Computed properties of Ca4TeSeF4 (Cmmm)

This crystal was built from Ca2TeF2 (I4/mmm) by replacing 50% of the Te by Se in an ordered pattern.

Our DFT code relaxed the cell in r2SCAN, with our DFT code's soft PAW datasets, plane waves to 500 eV, Gaussian smearing of 0.02 eV. That geometry also served for the hybrid HSE06 (VASP). A copy was also relaxed with PBEsol (our DFT code).

Computing times, on virtual CPUs of a shared AMD EPYC server
Method | k-points | One run
r2SCAN (our DFT code) | 4×5×5 | 45 s on 1 CPU
PBEsol (our DFT code) | 4×5×5 | 21 s on 1 CPU
mTASK (VASP) | 4×5×5 | not given
r2SCAN+D3(BJ) (our DFT code) | 4×5×5 | 80 s on 1 CPU
HSE06 (VASP) | 3×3×3 | not given
Hartree-Fock+SOC (our DFT code) | 3×3×3 | 11 min on 2 CPUs
One run is the wall time to compute the 10-atom cell from scratch, at fixed geometry with those k-points, plus any analysis of its bands, orbitals and charges, which differs between methods.

Spin-orbit coupling is left out of the properties listed below, though the crystal holds Te.

The crystal is orthorhombic (Cmmm). Its primitive cell in extended XYZ format, in Å:
10
Lattice="-3.8748 3.8748 0 -3.8763 -3.8763 0 1.9382 1.9382 6.1721" pbc="T T T"
F -3.878 1.94 3.086
F 0.003 1.935 3.086
F -1.94 3.878 3.086
F -1.935 -0.003 3.086
Ca 0 0 4.377
Ca -3.876 -0.001 4.376
Ca -1.937 1.937 1.796
Ca -1.938 -1.938 1.795
Se 0 0 0
Te -3.876 -0.001 0

At 0 K, r2SCAN finds no imaginary vibration at the zone centre. Its r2SCAN energy of mixing from Ca2TeF2 and Ca2SeF2 in the I4/mmm structure is +9 meV/atom.

Method | Band gap (eV) | Formation energy (eV/atom) | Volume per atom (Å³) | Mean static permittivity
r2SCAN | 2.61 | −3.334 | 18.54 | 15.9
HSE06 | 2.94 | n/a | n/a | n/a
PBEsol | 2.11 | −3.062 | 18.12 | 17.0

In r2SCAN the gap is indirect; the valence edge is mainly Se p and Te p; the conduction edge is mainly Ca s and Ca d. Hartree-Fock typically makes a semiconductor's gap 5.9 eV too wide. Hartree-Fock+SOC in our DFT code disagrees on the band gap, giving 8.48 eV. mTASK in the program VASP disagrees on the band gap, giving 3.98 eV.